Relaxed structures: TaNb2CN2

In TaNb2CN2, every Ta atom was replaced by V or Cr. Each began in the structure of TaNb2CN2, and the atoms and the lattice relaxed within its symmetry.

TaNb2CN2 (P-3m1), unstable to distortion according to a learned potential, relaxed in PBEsol (Quantum ESPRESSO):
{"group": "P-3m1", "cell": {"a": 3.107, "c": 7.665}, "sites": [["C", "1a", 0, 0, 0], ["N", "2d", "1/3", "2/3", 0.3393], ["Nb", "2d", "1/3", "2/3", 0.8381], ["Ta", "1b", 0, 0, 0.5]]}

TaNb2CN2 (P-3m1), unstable to distortion according to a learned potential, relaxed in LDA (VASP):
{"group": "P-3m1", "cell": {"a": 3.111, "c": 7.655}, "sites": [["C", "1a", 0, 0, 0], ["N", "2d", "1/3", "2/3", 0.3421], ["Nb", "2d", "1/3", "2/3", 0.8367], ["Ta", "1b", 0, 0, 0.5]]}

TaNb2CN2 (P-3m1), unstable to distortion according to a learned potential, relaxed in TPSS (VASP):
{"group": "P-3m1", "cell": {"a": 3.133, "c": 7.738}, "sites": [["C", "1a", 0, 0, 0], ["N", "2d", "1/3", "2/3", 0.3389], ["Nb", "2d", "1/3", "2/3", 0.8389], ["Ta", "1b", 0, 0, 0.5]]}

VNb2CN2 (P-3m1), relaxed in r2SCAN (VASP) (doubtful: a missing or small moment may come from starting with too little spin, or none):
{"group": "P-3m1", "cell": {"a": 3.073, "c": 7.514}, "sites": [["C", "1a", 0, 0, 0], ["N", "2d", "1/3", "2/3", 0.3486], ["Nb", "2d", "1/3", "2/3", 0.8309], ["V", "1b", 0, 0, 0.5]]}

VNb2CN2 (P-3m1), relaxed in PBEsol (Quantum ESPRESSO):
{"group": "P-3m1", "cell": {"a": 3.052, "c": 7.44}, "sites": [["C", "1a", 0, 0, 0], ["N", "2d", "1/3", "2/3", 0.3499], ["Nb", "2d", "1/3", "2/3", 0.829], ["V", "1b", 0, 0, 0.5]]}

VNb2CN2 (P-3m1), relaxed in LDA (VASP):
{"group": "P-3m1", "cell": {"a": 3.054, "c": 7.441}, "sites": [["C", "1a", 0, 0, 0], ["N", "2d", "1/3", "2/3", 0.3523], ["Nb", "2d", "1/3", "2/3", 0.828], ["V", "1b", 0, 0, 0.5]]}

VNb2CN2 (P-3m1), relaxed in TPSS (VASP):
{"group": "P-3m1", "cell": {"a": 3.079, "c": 7.509}, "sites": [["C", "1a", 0, 0, 0], ["N", "2d", "1/3", "2/3", 0.3491], ["Nb", "2d", "1/3", "2/3", 0.8297], ["V", "1b", 0, 0, 0.5]]}

CrNb2CN2 (P-3m1), spin-polarized, relaxed in PBEsol (Quantum ESPRESSO):
{"group": "P-3m1", "cell": {"a": 3.077, "c": 7.327}, "sites": [["C", "1a", 0, 0, 0], ["Cr", "1b", 0, 0, 0.5], ["N", "2d", "1/3", "2/3", 0.3524], ["Nb", "2d", "1/3", "2/3", 0.8302]]}

CrNb2CN2 (P-3m1), spin-polarized, relaxed in LDA (VASP):
{"group": "P-3m1", "cell": {"a": 3.077, "c": 7.283}, "sites": [["C", "1a", 0, 0, 0], ["Cr", "1b", 0, 0, 0.5], ["N", "2d", "1/3", "2/3", 0.3561], ["Nb", "2d", "1/3", "2/3", 0.8265]]}

VNb2CN2 (P-3m1), held on the lattice of TaNb2CN2, spin-polarized, relaxed in r2SCAN (VASP):
{"group": "P-3m1", "cell": {"a": 3.127, "c": 7.746}, "sites": [["C", "1a", 0, 0, 0], ["N", "2d", "1/3", "2/3", 0.3405], ["Nb", "2d", "1/3", "2/3", 0.8387], ["V", "1b", 0, 0, 0.5]]}

VNb2CN2 (P-3m1), held on the lattice of TaNb2CN2, spin-polarized, relaxed in PBEsol (Quantum ESPRESSO):
{"group": "P-3m1", "cell": {"a": 3.108, "c": 7.662}, "sites": [["C", "1a", 0, 0, 0], ["N", "2d", "1/3", "2/3", 0.348], ["Nb", "2d", "1/3", "2/3", 0.8317], ["V", "1b", 0, 0, 0.5]]}

VNb2CN2 (P-3m1), held on the lattice of TaNb2CN2, spin-polarized, relaxed in LDA (VASP):
{"group": "P-3m1", "cell": {"a": 3.111, "c": 7.655}, "sites": [["C", "1a", 0, 0, 0], ["N", "2d", "1/3", "2/3", 0.3504], ["Nb", "2d", "1/3", "2/3", 0.8302], ["V", "1b", 0, 0, 0.5]]}
